Relaxed structures: AuIn

Films of AuIn with (001) faces were cut to different thicknesses. Each has the bulk's composition, and bare surfaces. The in-plane lattice was held at the bulk's, and all atoms relaxed.

AuIn (Cmcm), relaxed in r2SCAN:
{"group": "Cmcm", "cell": {"a": 3.71, "b": 10.754, "c": 4.231}, "sites": [["Au", "4c", 0, 0.0915, 0.25], ["In", "4c", 0, 0.353, 0.25]]}

AuIn (Cmcm), relaxed in PBEsol:
{"group": "Cmcm", "cell": {"a": 3.642, "b": 10.644, "c": 4.236}, "sites": [["Au", "4c", 0, 0.0896, 0.25], ["In", "4c", 0, 0.3524, 0.25]]}

The (001) surface of AuIn (Cmcm), 6.4 Å film, relaxed in r2SCAN:
6
Lattice="3.7101 0 0 -1.855 5.3763 0 0 0 17.2747" pbc="T T F"
In 0 3.813 6.43
Au 0 0.979 6.596
In 1.855 1.566 8.637
Au 1.855 4.349 8.637
Au 0 0.979 10.679
In 0 3.813 10.845

The (001) surface of AuIn (Cmcm), 6.4 Å film, relaxed in PBEsol:
6
Lattice="3.6417 0 0 -1.8208 5.3229 0 0 0 17.2747" pbc="T T F"
In 0 3.771 6.442
Au 0 0.954 6.569
In 1.821 1.559 8.637
Au 1.821 4.339 8.637
Au 0 0.954 10.705
In 0 3.771 10.833

The (001) surface of AuIn (Cmcm), 8.5 Å film, relaxed in r2SCAN:
8
Lattice="3.7101 0 0 -1.855 5.3763 0 0 0 19.4121" pbc="T T F"
In 0 3.779 6.466
Au 0 0.972 6.619
Au 1.855 4.377 8.643
In 1.855 1.583 8.651
Au 0 0.999 10.769
In 0 3.793 10.761
Au 1.855 4.405 12.793
In 1.855 1.598 12.946

The (001) surface of AuIn (Cmcm), 8.5 Å film, relaxed in PBEsol:
8
Lattice="3.6417 0 0 -1.8208 5.3229 0 0 0 19.4121" pbc="T T F"
In 0 3.741 6.46
Au 0 0.934 6.586
In 1.821 1.569 8.636
Au 1.821 4.351 8.651
Au 0 0.971 10.761
In 0 3.754 10.776
Au 1.821 4.389 12.826
In 1.821 1.582 12.952

The (001) surface of AuIn (Cmcm), 10.7 Å film, relaxed in r2SCAN:
10
Lattice="3.7101 0 0 -1.855 5.3763 0 0 0 21.5494" pbc="T T F"
In 0 3.789 6.464
Au 0 0.972 6.619
In 1.855 1.593 8.662
Au 1.855 4.375 8.662
Au 0 0.985 10.775
In 0 3.81 10.775
In 1.855 1.593 12.887
Au 1.855 4.375 12.887
Au 0 0.972 14.931
In 0 3.789 15.085

The (001) surface of AuIn (Cmcm), 10.7 Å film, relaxed in PBEsol:
10
Lattice="3.6417 0 0 -1.8208 5.3229 0 0 0 21.5494" pbc="T T F"
In 0 3.755 6.459
Au 0 0.942 6.588
In 1.821 1.581 8.651
Au 1.821 4.357 8.663
Au 0 0.96 10.775
In 0 3.763 10.775
In 1.821 1.581 12.898
Au 1.821 4.357 12.887
Au 0 0.942 14.961
In 0 3.755 15.09

The (001) surface of AuIn (Cmcm), 12.8 Å film, relaxed in r2SCAN:
12
Lattice="3.7101 0 0 -1.855 5.3763 0 0 0 23.6868" pbc="T T F"
In 0 3.778 6.464
Au 0 0.956 6.628
In 1.855 1.582 8.665
Au 1.855 4.36 8.663
Au 0 0.975 10.779
In 0 3.792 10.795
In 1.855 1.584 12.892
Au 1.855 4.401 12.908
Au 0 1.016 15.024
In 0 3.794 15.022
Au 1.855 4.42 17.059
In 1.855 1.598 17.223

The (001) surface of AuIn (Cmcm), 12.8 Å film, relaxed in PBEsol:
12
Lattice="3.6417 0 0 -1.8208 5.3229 0 0 0 23.6868" pbc="T T F"
In 0 3.723 6.466
Au 0 0.908 6.596
In 1.821 1.558 8.648
Au 1.821 4.329 8.669
Au 0 0.94 10.772
In 0 3.741 10.802
In 1.821 1.582 12.885
Au 1.821 4.382 12.915
Au 0 0.994 15.017
In 0 3.764 15.039
Au 1.821 4.414 17.09
In 1.821 1.6 17.22
